Relaxed structures: ZrTi2Sn2S10

In ZrTi2Sn2S10, one S atom in 30 (site 6 of 10) was replaced by N, P or Br. All runs used one cell of 45 atoms, in which the atoms and the lattice relaxed.

N substituting for S (site 6 of 10) in ZrTi2Sn2S10 (P3m1), 1 in 30, spin-polarized, relaxed in r2SCAN+D3(BJ):
{"group": "P31m", "cell": {"a": 6.168, "c": 29.009}, "sites": [["N", "1a", 0, 0, 0.5699], ["S", "1a", 0, 0, 0.1507], ["S", "1a", 0, 0, 0.3563], ["S", "1a", 0, 0, 0.7517], ["S", "1a", 0, 0, 0.9448], ["S", "2b", "1/3", "2/3", 0.1507], ["S", "2b", "1/3", "2/3", 0.3565], ["S", "2b", "1/3", "2/3", 0.5466], ["S", "2b", "1/3", "2/3", 0.7519], ["S", "2b", "1/3", "2/3", 0.9448], ["S", "3c", 0, 0.6599, 0.6501], ["S", "3c", 0, 0.6666, 0.2538], ["S", "3c", 0, 0.6667, 0.0476], ["S", "3c", 0, 0.6668, 0.8442], ["S", "3c", 0, 0.6681, 0.4488], ["Sn", "3c", 0, 0.326, 0.5982], ["Sn", "3c", 0, 0.3333, 0.2022], ["Ti", "3c", 0, 0.333, 0.4026], ["Ti", "3c", 0, 0.3331, 0.798], ["Zr", "3c", 0, 0.3333, 0.9962]]}

N substituting for S (site 6 of 10) in ZrTi2Sn2S10 (P3m1), 1 in 30, spin-polarized, relaxed in rVV10:
{"group": "P31m", "cell": {"a": 6.259, "c": 28.812}, "sites": [["N", "1a", 0, 0, 0.5685], ["S", "1a", 0, 0, 0.1495], ["S", "1a", 0, 0, 0.356], ["S", "1a", 0, 0, 0.7504], ["S", "1a", 0, 0, 0.9442], ["S", "2b", "1/3", "2/3", 0.1495], ["S", "2b", "1/3", "2/3", 0.3563], ["S", "2b", "1/3", "2/3", 0.5449], ["S", "2b", "1/3", "2/3", 0.7506], ["S", "2b", "1/3", "2/3", 0.9442], ["S", "3c", 0, 0.6583, 0.6514], ["S", "3c", 0, 0.6666, 0.2558], ["S", "3c", 0, 0.6667, 0.0484], ["S", "3c", 0, 0.6668, 0.8443], ["S", "3c", 0, 0.6683, 0.45], ["Sn", "3c", 0, 0.3241, 0.5978], ["Sn", "3c", 0, 0.3333, 0.2027], ["Ti", "3c", 0, 0.3327, 0.7973], ["Ti", "3c", 0, 0.3329, 0.403], ["Zr", "3c", 0, 0.3333, 0.9963]]}

N substituting for S (site 6 of 10) in ZrTi2Sn2S10 (P3m1), 1 in 30, spin-polarized, relaxed in r2SCAN+rVV10:
{"group": "P31m", "cell": {"a": 6.174, "c": 29.14}, "sites": [["N", "1a", 0, 0, 0.5701], ["S", "1a", 0, 0, 0.1508], ["S", "1a", 0, 0, 0.3563], ["S", "1a", 0, 0, 0.7519], ["S", "1a", 0, 0, 0.9451], ["S", "2b", "1/3", "2/3", 0.1508], ["S", "2b", "1/3", "2/3", 0.3565], ["S", "2b", "1/3", "2/3", 0.5468], ["S", "2b", "1/3", "2/3", 0.7521], ["S", "2b", "1/3", "2/3", 0.9451], ["S", "3c", 0, 0.6599, 0.6499], ["S", "3c", 0, 0.6667, 0.2536], ["S", "3c", 0, 0.6667, 0.0476], ["S", "3c", 0, 0.6668, 0.8442], ["S", "3c", 0, 0.668, 0.4486], ["Sn", "3c", 0, 0.3261, 0.5982], ["Sn", "3c", 0, 0.3333, 0.2021], ["Ti", "3c", 0, 0.333, 0.4024], ["Ti", "3c", 0, 0.3331, 0.7981], ["Zr", "3c", 0, 0.3333, 0.9963]]}

P substituting for S (site 6 of 10) in ZrTi2Sn2S10 (P3m1), 1 in 30, spin-polarized, relaxed in r2SCAN+D3(BJ):
{"group": "P31m", "cell": {"a": 6.179, "c": 29.099}, "sites": [["P", "1a", 0, 0, 0.5455], ["S", "1a", 0, 0, 0.1508], ["S", "1a", 0, 0, 0.3552], ["S", "1a", 0, 0, 0.7535], ["S", "1a", 0, 0, 0.9457], ["S", "2b", "1/3", "2/3", 0.1508], ["S", "2b", "1/3", "2/3", 0.3552], ["S", "2b", "1/3", "2/3", 0.5485], ["S", "2b", "1/3", "2/3", 0.7537], ["S", "2b", "1/3", "2/3", 0.9457], ["S", "3c", 0, 0.66, 0.6528], ["S", "3c", 0, 0.6667, 0.2534], ["S", "3c", 0, 0.6667, 0.048], ["S", "3c", 0, 0.6667, 0.8455], ["S", "3c", 0, 0.6674, 0.4471], ["Sn", "3c", 0, 0.3284, 0.6008], ["Sn", "3c", 0, 0.3333, 0.2021], ["Ti", "3c", 0, 0.3333, 0.4012], ["Ti", "3c", 0, 0.3334, 0.7995], ["Zr", "3c", 0, 0.3333, 0.9968]]}

P substituting for S (site 6 of 10) in ZrTi2Sn2S10 (P3m1), 1 in 30, spin-polarized, relaxed in rVV10:
{"group": "P31m", "cell": {"a": 6.276, "c": 28.885}, "sites": [["P", "1a", 0, 0, 0.5443], ["S", "1a", 0, 0, 0.1496], ["S", "1a", 0, 0, 0.3547], ["S", "1a", 0, 0, 0.7522], ["S", "1a", 0, 0, 0.9451], ["S", "2b", "1/3", "2/3", 0.1496], ["S", "2b", "1/3", "2/3", 0.355], ["S", "2b", "1/3", "2/3", 0.5466], ["S", "2b", "1/3", "2/3", 0.7525], ["S", "2b", "1/3", "2/3", 0.9452], ["S", "3c", 0, 0.6593, 0.6541], ["S", "3c", 0, 0.6666, 0.2554], ["S", "3c", 0, 0.6667, 0.0488], ["S", "3c", 0, 0.6668, 0.8456], ["S", "3c", 0, 0.6683, 0.4481], ["Sn", "3c", 0, 0.3287, 0.6003], ["Sn", "3c", 0, 0.3333, 0.2025], ["Ti", "3c", 0, 0.333, 0.4015], ["Ti", "3c", 0, 0.3333, 0.7989], ["Zr", "3c", 0, 0.3333, 0.9969]]}

P substituting for S (site 6 of 10) in ZrTi2Sn2S10 (P3m1), 1 in 30, spin-polarized, relaxed in r2SCAN+rVV10:
{"group": "P31m", "cell": {"a": 6.187, "c": 29.216}, "sites": [["P", "1a", 0, 0, 0.5457], ["S", "1a", 0, 0, 0.1507], ["S", "1a", 0, 0, 0.3551], ["S", "1a", 0, 0, 0.7537], ["S", "1a", 0, 0, 0.946], ["S", "2b", "1/3", "2/3", 0.1507], ["S", "2b", "1/3", "2/3", 0.3552], ["S", "2b", "1/3", "2/3", 0.5487], ["S", "2b", "1/3", "2/3", 0.7539], ["S", "2b", "1/3", "2/3", 0.946], ["S", "3c", 0, 0.6599, 0.6527], ["S", "3c", 0, 0.6667, 0.2531], ["S", "3c", 0, 0.6667, 0.048], ["S", "3c", 0, 0.6667, 0.8455], ["S", "3c", 0, 0.6674, 0.4468], ["Sn", "3c", 0, 0.3285, 0.6008], ["Sn", "3c", 0, 0.3333, 0.2019], ["Ti", "3c", 0, 0.3333, 0.4011], ["Ti", "3c", 0, 0.3334, 0.7996], ["Zr", "3c", 0, 0.3333, 0.997]]}

Br substituting for S (site 6 of 10) in ZrTi2Sn2S10 (P3m1), 1 in 30, spin-polarized, relaxed in r2SCAN+D3(BJ):
{"group": "P31m", "cell": {"a": 6.201, "c": 29.174}, "sites": [["Br", "1a", 0, 0, 0.5424], ["S", "1a", 0, 0, 0.15], ["S", "1a", 0, 0, 0.3539], ["S", "1a", 0, 0, 0.7545], ["S", "1a", 0, 0, 0.9459], ["S", "2b", "1/3", "2/3", 0.15], ["S", "2b", "1/3", "2/3", 0.3538], ["S", "2b", "1/3", "2/3", 0.5516], ["S", "2b", "1/3", "2/3", 0.7541], ["S", "2b", "1/3", "2/3", 0.9459], ["S", "3c", 0, 0.6658, 0.4454], ["S", "3c", 0, 0.6667, 0.8457], ["S", "3c", 0, 0.6667, 0.0476], ["S", "3c", 0, 0.6667, 0.2521], ["S", "3c", 0, 0.6754, 0.6547], ["Sn", "3c", 0, 0.3333, 0.201], ["Sn", "3c", 0, 0.3478, 0.6048], ["Ti", "3c", 0, 0.3334, 0.8004], ["Ti", "3c", 0, 0.3335, 0.3992], ["Zr", "3c", 0, 0.3333, 0.9967]]}

Br substituting for S (site 6 of 10) in ZrTi2Sn2S10 (P3m1), 1 in 30, spin-polarized, relaxed in rVV10:
{"group": "P31m", "cell": {"a": 6.291, "c": 29.095}, "sites": [["Br", "1a", 0, 0, 0.5403], ["S", "1a", 0, 0, 0.1486], ["S", "1a", 0, 0, 0.3527], ["S", "1a", 0, 0, 0.7543], ["S", "1a", 0, 0, 0.9458], ["S", "2b", "1/3", "2/3", 0.1486], ["S", "2b", "1/3", "2/3", 0.3526], ["S", "2b", "1/3", "2/3", 0.5501], ["S", "2b", "1/3", "2/3", 0.7539], ["S", "2b", "1/3", "2/3", 0.9458], ["S", "3c", 0, 0.6654, 0.4452], ["S", "3c", 0, 0.6665, 0.8466], ["S", "3c", 0, 0.6667, 0.0484], ["S", "3c", 0, 0.6667, 0.2534], ["S", "3c", 0, 0.6755, 0.6563], ["Sn", "3c", 0, 0.3333, 0.201], ["Sn", "3c", 0, 0.3479, 0.6049], ["Ti", "3c", 0, 0.3333, 0.8007], ["Ti", "3c", 0, 0.3336, 0.3985], ["Zr", "3c", 0, 0.3333, 0.9971]]}

Br substituting for S (site 6 of 10) in ZrTi2Sn2S10 (P3m1), 1 in 30, spin-polarized, relaxed in r2SCAN+rVV10:
{"group": "P31m", "cell": {"a": 6.206, "c": 29.292}, "sites": [["Br", "1a", 0, 0, 0.5425], ["S", "1a", 0, 0, 0.1501], ["S", "1a", 0, 0, 0.3539], ["S", "1a", 0, 0, 0.7545], ["S", "1a", 0, 0, 0.9462], ["S", "2b", "1/3", "2/3", 0.1501], ["S", "2b", "1/3", "2/3", 0.3539], ["S", "2b", "1/3", "2/3", 0.5516], ["S", "2b", "1/3", "2/3", 0.7542], ["S", "2b", "1/3", "2/3", 0.9462], ["S", "3c", 0, 0.6658, 0.4453], ["S", "3c", 0, 0.6666, 0.8457], ["S", "3c", 0, 0.6667, 0.0476], ["S", "3c", 0, 0.6667, 0.2519], ["S", "3c", 0, 0.6758, 0.6544], ["Sn", "3c", 0, 0.3333, 0.201], ["Sn", "3c", 0, 0.3479, 0.6046], ["Ti", "3c", 0, 0.3334, 0.8004], ["Ti", "3c", 0, 0.3334, 0.3992], ["Zr", "3c", 0, 0.3333, 0.9969]]}
